Computed properties of LaNi2SnSi (I4mm)

This crystal was built from LaNi2SnGe (I4mm; itself made from LaNi2Sn2 by substitution) by replacing Ge by Si.

PBE: plane-wave DFT, gave the structure
PET-OMat-S: machine-learned potential, relaxed for itself

Computing times, on virtual CPUs of a shared Intel Xeon (Granite Rapids) server
Method | k-points | One run
PBE | 9×9×9 | 80 s on 1 CPU
PET-OMat-S | n/a | under 1 s on 1 CPU
One run is the wall time to compute the 5-atom cell from scratch, at fixed geometry with those k-points, plus any analysis of its bands, orbitals and charges, which differs between methods.

The density of states is a broadened average over interpolated bands, and can be 20% or more from the value at the Fermi level itself. The properties listed below are for a state with no moment on Ni. The k-mesh alone can make changes of about 3% in the density of states, so its trend here is hardly resolved.

The crystal is tetragonal (I4mm). Its primitive cell in extended XYZ format, in Å:
5
Lattice="0 -4.2782 0 -4.2782 0 0 2.1391 -2.1391 -5.121" pbc="T T T"
Ni 0 -2.139 -2.413
Ni -2.139 -4.278 -2.413
Si -2.139 -2.139 -1.492
Sn 0 -4.278 -3.816
La 0 -4.278 -0.109

Formation energy (eV/atom): PBE gives −0.632, PET-OMat-S gives −0.633
Volume per atom (Å³): PBE gives 18.75, PET-OMat-S gives 18.64
Density of states at E_F (states/eV per atom): PBE gives 0.78

It has no band gap in PBE.

At 0 K, PET-OMat-S finds it unstable against strain.